Relaxed structures: Mo2SeTe3

One point defect at a time was put into Mo2SeTe3: Se-on-Mo antisite (next to 3 Se and 3 Te); Se-on-Te antisite (site 1 of 3); Te vacancy (site 2 of 3). The perfect cell has 24 atoms. Its lattice was held, and the atoms relaxed.

A neutral Se-on-Mo antisite (next to 3 Se and 3 Te) in Mo2SeTe3 (P3m1), 24-atom cell, relaxed in rVV10:
{"group": "P3m1", "cell": {"a": 7.074, "c": 13.947}, "sites": [["Mo", "1c", "2/3", "1/3", 0.7438], ["Mo", "3d", 0.0075, 0.5038, 0.2638], ["Mo", "3d", 0.1669, 0.3337, 0.744], ["Se", "1a", 0, 0, 0.2609], ["Se", "1c", "2/3", "1/3", 0.375], ["Se", "3d", 0.1723, 0.3445, 0.3797], ["Te", "1a", 0, 0, 0.6117], ["Te", "1a", 0, 0, 0.8761], ["Te", "1c", "2/3", "1/3", 0.1323], ["Te", "3d", 0.0008, 0.5004, 0.6113], ["Te", "3d", 0.1735, 0.3471, 0.1249], ["Te", "3d", 0.5001, 0.0001, 0.8763]]}

A neutral Se-on-Te antisite (site 1 of 3) in Mo2SeTe3 (P3m1), 24-atom cell, relaxed in rVV10:
{"group": "P3m1", "cell": {"a": 7.074, "c": 13.947}, "sites": [["Mo", "1a", 0, 0, 0.2614], ["Mo", "1c", "2/3", "1/3", 0.7428], ["Mo", "3d", 0.0002, 0.5001, 0.2619], ["Mo", "3d", 0.1635, 0.3271, 0.7427], ["Se", "1a", 0, 0, 0.6261], ["Se", "1c", "2/3", "1/3", 0.3773], ["Se", "3d", 0.1662, 0.3324, 0.3775], ["Te", "1a", 0, 0, 0.8787], ["Te", "1c", "2/3", "1/3", 0.1283], ["Te", "3d", 0.0005, 0.5002, 0.6105], ["Te", "3d", 0.001, 0.5005, 0.8743], ["Te", "3d", 0.1669, 0.3338, 0.1282]]}

A neutral Te vacancy (site 2 of 3) in Mo2SeTe3 (P3m1), 24-atom cell, spin-polarized, relaxed in rVV10:
{"group": "P3m1", "cell": {"a": 7.074, "c": 13.947}, "sites": [["Mo", "1a", 0, 0, 0.7449], ["Mo", "1b", "1/3", "2/3", 0.2613], ["Mo", "3d", 0.3228, 0.1614, 0.2609], ["Mo", "3d", 0.5002, 0.0004, 0.7455], ["Se", "1a", 0, 0, 0.377], ["Se", "3d", 0.5034, 0.0069, 0.375], ["Te", "1b", "1/3", "2/3", 0.6129], ["Te", "1b", "1/3", "2/3", 0.8776], ["Te", "3d", 0.0013, 0.5006, 0.1275], ["Te", "3d", 0.3324, 0.1662, 0.8779], ["Te", "3d", 0.3336, 0.1668, 0.6127]]}
